PtCu8 (I4/mmm)

The starting structure is a calculated one from the Alexandria database (agm002335360).

r2SCAN: meta-GGA DFT (VASP), gave the structure
PET-OMat-S: machine-learned potential, relaxed for itself

Computing times, on virtual CPUs of a shared Intel Xeon server
Method | k-points | One run
r2SCAN (VASP) | 9×9×9 | not given
r2SCAN (GPAW) | 9×9×9 | 7 min on 8 CPUs
OFR2 (VASP) | 9×9×9 | not given
PET-OMat-S | n/a | under 1 s on 1 CPU
One run is the wall time to compute the 9-atom cell from scratch, at fixed geometry with those k-points, plus any analysis of its bands, orbitals and charges, which differs between methods.

The density of states is a broadened average over interpolated bands, and can be 20% or more from the value at the Fermi level itself.

Formation energy (eV/atom): r2SCAN gives −0.074, PET-OMat-S gives −0.063
Volume per atom (Å³): r2SCAN gives 11.96, PET-OMat-S gives 12.29
Bulk modulus (GPa): PET-OMat-S gives 153
Density of states at E_F (states/eV per atom): r2SCAN gives 0.28

It has no band gap in r2SCAN. The tight-binding model GFN1-xTB disagrees on the volume per atom, giving 14.15 Å³.

At 0 K, PET-OMat-S finds no imaginary vibration in a supercell of 72 atoms.

The crystal is tetragonal (I4/mmm). Its primitive cell in POSCAR format:
PtCu8
1.0
-3.8393 3.8393 1.8259
3.8393 -3.8393 1.8259
3.8393 3.8393 -1.8259
Cu Pt
8 1
Direct
0.3296 0.3296 0.6592
0.6704 0.6704 0.3408
0.3296 0.6704 0
0.6704 0.3296 0
0 0.3374 0.3374
0 0.6626 0.6626
0.3374 0 0.3374
0.6626 0 0.6626
0 0 0